Crystal record: Ca3FeF8 (Cmcm)

The starting structure is that of Na3TiF8 (Cmcm), with Ti replaced by Fe, and Na replaced by Ca.

VASP relaxed the atoms and the lattice in PBE+U, with PBE PAW potentials (F, Ca_pv, Fe_pv), a 520 eV cutoff, Gaussian smearing of 0.05 eV, U = 5.3 eV on Fe d and 4×4×3 k-points along the computed cell's own vectors. r2SCAN was run once at that geometry, with no U, from the same starting spins. The spins are collinear and spin–orbit coupling is left out, so no moment has an orbital part. An atom's moment is the part within a sphere round it, so the atoms' moments needn't add up to the cell's. In a test, such moments on V to Ni lay typically 0.2 to 0.4 μB from measured ordered moments. In a test, a search of spin orders like the one below ended with antiparallel spins for three in four known antiferromagnets, and with parallel ones for seven in eight ferromagnets.

Computing times, on virtual CPUs of a shared Intel Xeon server
Method | k-points | Work | Runs | Total CPU time
PBE+U (VASP) | 4×4×3 | 1 cell of 24 atoms, relaxed | 4 | 3.2 h
r2SCAN (VASP) | 4×4×3 | 1 cell of 24 atoms, fixed geometry | 1 | 2 h
A total includes any relaxation, mostly from another method's geometry, and further runs for band edges, spin states, other properties or references, whose cells and meshes can differ.

The PBE+U formation energy is against the pure elements, each relaxed by the same method but with no U on Fe. It includes the fitted corrections of Wang et al. (2021) that the Materials Project uses: −0.462 eV for each F and −2.256 eV for each Fe. In a test on known compounds, such values lay typically 0.05 eV per atom from measured enthalpies, and over 0.18 in one case of ten. It doesn't show whether the crystal is stable against other compounds.

The crystal is orthorhombic, Cmcm (No. 63), with a = 7.033 Å, b = 14.541 Å, c = 7.202 Å. These and the sites are of the conventional cell, and the computed one has 24 atoms.

Element | Site | Position | Spin moment in PBE+U (μB) | Spin moment in r2SCAN (μB)
F | 8g | 0.2685, 0.0314, 1/4 | 0.02 | 0.02
F | 8g | 0.2582, 0.2202, 1/4 | 0.02 | 0.02
F | 8f | 0, 0.3690, 0.0398 | 0.02 | 0.04
F | 8f | 0, 0.1164, 0.5585 | 0.00 | 0.00
Ca | 4c | 0, 0.1226, 1/4 | 0.00 | 0.00
Ca | 8g | 0.2469, 0.3758, 1/4 | 0.00 | 0.01
Fe | 4c | 0, 0.6278, 1/4 | 3.79 | 3.72

Net spin moment of the 24-atom cell: PBE+U gives 8.00 μB, r2SCAN gives 8.00 μB
Formation energy: PBE+U gives −3.805 eV/atom
Volume: PBE+U gives 15.35 Å³ per atom

In PBE+U the state given has parallel spins, and a gap at the computed k-points. Its spins started with sizes of 5 μB on Fe. The crystal was first relaxed from a start with parallel spins, and one other pattern of signs was then tried at that geometry. The first state is the one given. The other had antiparallel spins that cancel, and lay within 1 meV per atom of Fe of it, above or below. So small a difference leaves the true order open. The relaxation kept the symmetry of the atoms and their starting spins. Any distortions of under 0.02 Å were then averaged out.